Relaxed structures: Ba2NbZrO6

Shear strain was applied to Ba2NbZrO6 between [110] and [001]. The strain is the decrease of the right angle between them, in hundredths of a radian. Only the atoms relaxed in the strained cells.

Ba2NbZrO6 (P4/mmm), +2.25% shear strain between [110] and [001], relaxed in PBE (VASP):
{"group": "C2/m", "cell": {"a": 5.913, "b": 5.913, "c": 8.379, "beta": 91.29}, "sites": [["Ba", "4i", 0.0004, 0, 0.7523], ["Nb", "2b", 0, 0.5, 0], ["O", "4e", 0.25, 0.25, 0], ["O", "4f", 0.25, 0.25, 0.5], ["O", "4i", 0.0001, 0.5, 0.7561], ["Zr", "2d", 0, 0.5, 0.5]]}

Ba2NbZrO6 (P4/mmm), +4.5% shear strain between [110] and [001], relaxed in PBE (VASP):
{"group": "C2/m", "cell": {"a": 5.914, "b": 5.913, "c": 8.381, "beta": 92.58}, "sites": [["Ba", "4i", 0.0008, 0, 0.7523], ["Nb", "2b", 0, 0.5, 0], ["O", "4e", 0.25, 0.25, 0], ["O", "4f", 0.25, 0.25, 0.5], ["O", "4i", 0.0002, 0.5, 0.7561], ["Zr", "2d", 0, 0.5, 0.5]]}

Ba2NbZrO6 (P4/mmm), +6.75% shear strain between [110] and [001], relaxed in PBE (VASP):
{"group": "C2/m", "cell": {"a": 5.916, "b": 5.913, "c": 8.383, "beta": 93.87}, "sites": [["Ba", "4i", 0.0012, 0, 0.7523], ["Nb", "2b", 0, 0.5, 0], ["O", "4e", 0.25, 0.25, 0], ["O", "4f", 0.25, 0.25, 0.5], ["O", "4i", 0.0003, 0.5, 0.7562], ["Zr", "2d", 0, 0.5, 0.5]]}
